Relaxed structures: TiHfO4

In TiHfO4, one Hf atom in 4 was replaced by Ga, Ag or Er. All runs used one cell of 24 atoms, in which the atoms and the lattice relaxed.

Ga substituting for Hf in TiHfO4 (F-43m), 1 in 4, spin-polarized, relaxed in PBEsol:
{"group": "P-43m", "cell": {"a": 8.57}, "sites": [["Ga", "1b", 0.5, 0.5, 0.5], ["Hf", "3d", 0, 0, 0.5], ["O", "4e", 0.3767, 0.3767, 0.6233], ["O", "12i", 0.1323, 0.1323, 0.6264], ["Ti", "4e", 0.257, 0.257, 0.743]]}

Ag substituting for Hf in TiHfO4 (F-43m), 1 in 4, spin-polarized, relaxed in PBEsol:
{"group": "P-43m", "cell": {"a": 8.663}, "sites": [["Ag", "1b", 0.5, 0.5, 0.5], ["Hf", "3d", 0, 0, 0.5], ["O", "4e", 0.368, 0.368, 0.632], ["O", "12i", 0.1287, 0.1287, 0.63], ["Ti", "4e", 0.2491, 0.2491, 0.7509]]}

Er substituting for Hf in TiHfO4 (F-43m), 1 in 4, spin-polarized, relaxed in PBEsol:
{"group": "P-43m", "cell": {"a": 8.706}, "sites": [["Er", "1b", 0.5, 0.5, 0.5], ["Hf", "3d", 0, 0, 0.5], ["O", "4e", 0.3646, 0.3646, 0.6354], ["O", "12i", 0.1274, 0.1274, 0.6307], ["Ti", "4e", 0.2459, 0.2459, 0.7541]]}
